Relaxed structures: HfTiPd4Al2

In HfTiPd4Al2, one Al atom in 8 was replaced by Si, Ga or Ge. All runs used one cell of 32 atoms, in which the atoms and the lattice relaxed.

HfTiPd4Al2 (P-6m2), relaxed in HSE06:
{"group": "P-6m2", "cell": {"a": 4.233, "c": 8.379}, "sites": [["Al", "2g", 0, 0, 0.2668], ["Hf", "1e", "2/3", "1/3", 0], ["Pd", "2h", "1/3", "2/3", 0.1682], ["Pd", "2i", "2/3", "1/3", 0.339], ["Ti", "1d", "1/3", "2/3", 0.5]]}

Si substituting for Al in HfTiPd4Al2 (P-6m2), 1 in 8, relaxed in r2SCAN:
{"group": "P3m1", "cell": {"a": 8.45, "c": 8.394}, "sites": [["Al", "1b", "1/3", "2/3", 0.7364], ["Al", "3d", 0.3329, 0.1664, 0.265], ["Al", "3d", 0.3337, 0.1668, 0.7354], ["Hf", "1c", "2/3", "1/3", 0.0006], ["Hf", "3d", 0.1667, 0.3334, 0.9995], ["Pd", "1a", 0, 0, 0.1698], ["Pd", "1a", 0, 0, 0.8348], ["Pd", "1c", "2/3", "1/3", 0.3368], ["Pd", "1c", "2/3", "1/3", 0.6586], ["Pd", "3d", 0.0039, 0.5019, 0.1664], ["Pd", "3d", 0.1664, 0.3327, 0.661], ["Pd", "3d", 0.1695, 0.339, 0.3396], ["Pd", "3d", 0.5002, 0.0004, 0.8326], ["Si", "1b", "1/3", "2/3", 0.2652], ["Ti", "1a", 0, 0, 0.4998], ["Ti", "3d", 0.0015, 0.5008, 0.4999]]}

Si substituting for Al in HfTiPd4Al2 (P-6m2), 1 in 8, relaxed in PBEsol:
{"group": "P3m1", "cell": {"a": 8.423, "c": 8.317}, "sites": [["Al", "1b", "1/3", "2/3", 0.7347], ["Al", "3d", 0.3328, 0.1664, 0.2665], ["Al", "3d", 0.3336, 0.1668, 0.7339], ["Hf", "1c", "2/3", "1/3", 0.0004], ["Hf", "3d", 0.1667, 0.3334, 0.9994], ["Pd", "1a", 0, 0, 0.1698], ["Pd", "1a", 0, 0, 0.8347], ["Pd", "1c", "2/3", "1/3", 0.3366], ["Pd", "1c", "2/3", "1/3", 0.6588], ["Pd", "3d", 0.0039, 0.5019, 0.1666], ["Pd", "3d", 0.1664, 0.3327, 0.6611], ["Pd", "3d", 0.1695, 0.339, 0.3393], ["Pd", "3d", 0.5002, 0.0004, 0.8326], ["Si", "1b", "1/3", "2/3", 0.2669], ["Ti", "1a", 0, 0, 0.5], ["Ti", "3d", 0.0015, 0.5007, 0.5]]}

Si substituting for Al in HfTiPd4Al2 (P-6m2), 1 in 8, relaxed in HSE06:
{"group": "P3m1", "cell": {"a": 8.445, "c": 8.38}, "sites": [["Al", "1a", 0, 0, 0.7342], ["Al", "3d", 0.0005, 0.5003, 0.7324], ["Al", "3d", 0.5002, 0.0004, 0.2677], ["Hf", "1b", "1/3", "2/3", 0.0008], ["Hf", "3d", 0.3332, 0.1666, 0.9999], ["Pd", "1b", "1/3", "2/3", 0.3362], ["Pd", "1b", "1/3", "2/3", 0.6588], ["Pd", "1c", "2/3", "1/3", 0.1713], ["Pd", "1c", "2/3", "1/3", 0.8336], ["Pd", "3d", 0.1646, 0.3293, 0.1674], ["Pd", "3d", 0.1668, 0.3337, 0.8312], ["Pd", "3d", 0.3275, 0.1638, 0.3395], ["Pd", "3d", 0.3341, 0.1671, 0.6615], ["Si", "1a", 0, 0, 0.2697], ["Ti", "1c", "2/3", "1/3", 0.4993], ["Ti", "3d", 0.1655, 0.331, 0.4991]]}

Ga substituting for Al in HfTiPd4Al2 (P-6m2), 1 in 8, relaxed in r2SCAN:
{"group": "P3m1", "cell": {"a": 8.475, "c": 8.385}, "sites": [["Al", "1a", 0, 0, 0.7364], ["Al", "3d", 0.0001, 0.5, 0.2642], ["Al", "3d", 0.5, 0, 0.7355], ["Ga", "1a", 0, 0, 0.2667], ["Hf", "1b", "1/3", "2/3", 0.001], ["Hf", "3d", 0.3333, 0.1667, 0.9997], ["Pd", "1b", "1/3", "2/3", 0.34], ["Pd", "1b", "1/3", "2/3", 0.6611], ["Pd", "1c", "2/3", "1/3", 0.1659], ["Pd", "1c", "2/3", "1/3", 0.8325], ["Pd", "3d", 0.1666, 0.3332, 0.8331], ["Pd", "3d", 0.1672, 0.3345, 0.1666], ["Pd", "3d", 0.3331, 0.1665, 0.6607], ["Pd", "3d", 0.335, 0.1675, 0.3394], ["Ti", "1c", "2/3", "1/3", 0.4984], ["Ti", "3d", 0.1665, 0.3331, 0.5001]]}

Ga substituting for Al in HfTiPd4Al2 (P-6m2), 1 in 8, relaxed in PBEsol:
{"group": "P3m1", "cell": {"a": 8.447, "c": 8.31}, "sites": [["Al", "1b", "1/3", "2/3", 0.7348], ["Al", "3d", 0.3333, 0.1667, 0.7341], ["Al", "3d", 0.3334, 0.1667, 0.2655], ["Ga", "1b", "1/3", "2/3", 0.2686], ["Hf", "1c", "2/3", "1/3", 0.0008], ["Hf", "3d", 0.1667, 0.3335, 0.9998], ["Pd", "1a", 0, 0, 0.1663], ["Pd", "1a", 0, 0, 0.8327], ["Pd", "1c", "2/3", "1/3", 0.3395], ["Pd", "1c", "2/3", "1/3", 0.661], ["Pd", "3d", 0.0001, 0.5, 0.8329], ["Pd", "3d", 0.1659, 0.3318, 0.3393], ["Pd", "3d", 0.1667, 0.3335, 0.661], ["Pd", "3d", 0.5004, 0.0009, 0.1667], ["Ti", "1a", 0, 0, 0.4987], ["Ti", "3d", 0.0004, 0.5002, 0.4999]]}

Ga substituting for Al in HfTiPd4Al2 (P-6m2), 1 in 8, relaxed in HSE06:
{"group": "P3m1", "cell": {"a": 8.471, "c": 8.375}, "sites": [["Al", "1b", "1/3", "2/3", 0.734], ["Al", "3d", 0.3333, 0.1666, 0.7327], ["Al", "3d", 0.3334, 0.1667, 0.2666], ["Ga", "1b", "1/3", "2/3", 0.27], ["Hf", "1c", "2/3", "1/3", 0.001], ["Hf", "3d", 0.1667, 0.3334, 0.9998], ["Pd", "1a", 0, 0, 0.1669], ["Pd", "1a", 0, 0, 0.831], ["Pd", "1c", "2/3", "1/3", 0.3397], ["Pd", "1c", "2/3", "1/3", 0.6615], ["Pd", "3d", 0.0001, 0.5, 0.8318], ["Pd", "3d", 0.1656, 0.3311, 0.3391], ["Pd", "3d", 0.1669, 0.3337, 0.6611], ["Pd", "3d", 0.5006, 0.0012, 0.168], ["Ti", "1a", 0, 0, 0.4981], ["Ti", "3d", 0.0003, 0.5001, 0.5001]]}

Ge substituting for Al in HfTiPd4Al2 (P-6m2), 1 in 8, relaxed in r2SCAN:
{"group": "P3m1", "cell": {"a": 8.473, "c": 8.388}, "sites": [["Al", "1b", "1/3", "2/3", 0.7358], ["Al", "3d", 0.3332, 0.1666, 0.2642], ["Al", "3d", 0.3334, 0.1667, 0.7351], ["Ge", "1b", "1/3", "2/3", 0.2716], ["Hf", "1c", "2/3", "1/3", 0.001], ["Hf", "3d", 0.1665, 0.3329, 0.9987], ["Pd", "1a", 0, 0, 0.1669], ["Pd", "1a", 0, 0, 0.8331], ["Pd", "1c", "2/3", "1/3", 0.3385], ["Pd", "1c", "2/3", "1/3", 0.6601], ["Pd", "3d", 0.1662, 0.3325, 0.3399], ["Pd", "3d", 0.1666, 0.3333, 0.6612], ["Pd", "3d", 0.5, 0.0001, 0.8326], ["Pd", "3d", 0.5001, 0.0002, 0.1659], ["Ti", "1a", 0, 0, 0.4979], ["Ti", "3d", 0.5003, 0.0005, 0.5008]]}

Ge substituting for Al in HfTiPd4Al2 (P-6m2), 1 in 8, relaxed in PBEsol:
{"group": "P3m1", "cell": {"a": 8.445, "c": 8.31}, "sites": [["Al", "1b", "1/3", "2/3", 0.7339], ["Al", "3d", 0.3332, 0.1666, 0.2656], ["Al", "3d", 0.3333, 0.1667, 0.7337], ["Ge", "1b", "1/3", "2/3", 0.274], ["Hf", "1c", "2/3", "1/3", 0.0007], ["Hf", "3d", 0.1665, 0.3331, 0.9988], ["Pd", "1a", 0, 0, 0.1672], ["Pd", "1a", 0, 0, 0.8332], ["Pd", "1c", "2/3", "1/3", 0.3381], ["Pd", "1c", "2/3", "1/3", 0.6601], ["Pd", "3d", 0.0001, 0.5001, 0.1661], ["Pd", "3d", 0.1663, 0.3326, 0.3395], ["Pd", "3d", 0.1666, 0.3332, 0.6613], ["Pd", "3d", 0.5001, 0.0001, 0.8325], ["Ti", "1a", 0, 0, 0.4984], ["Ti", "3d", 0.5003, 0.0006, 0.5008]]}

Ge substituting for Al in HfTiPd4Al2 (P-6m2), 1 in 8, relaxed in HSE06:
{"group": "P3m1", "cell": {"a": 8.468, "c": 8.373}, "sites": [["Al", "1a", 0, 0, 0.7337], ["Al", "3d", 0.0001, 0.5, 0.7321], ["Al", "3d", 0.5, 0.0001, 0.267], ["Ge", "1a", 0, 0, 0.2754], ["Hf", "1b", "1/3", "2/3", 0.0012], ["Hf", "3d", 0.3337, 0.1668, 0.999], ["Pd", "1b", "1/3", "2/3", 0.3379], ["Pd", "1b", "1/3", "2/3", 0.6603], ["Pd", "1c", "2/3", "1/3", 0.1681], ["Pd", "1c", "2/3", "1/3", 0.8317], ["Pd", "3d", 0.1665, 0.3331, 0.1671], ["Pd", "3d", 0.1668, 0.3335, 0.8312], ["Pd", "3d", 0.3333, 0.1666, 0.6617], ["Pd", "3d", 0.3339, 0.167, 0.3397], ["Ti", "1c", "2/3", "1/3", 0.4972], ["Ti", "3d", 0.1667, 0.3335, 0.5004]]}
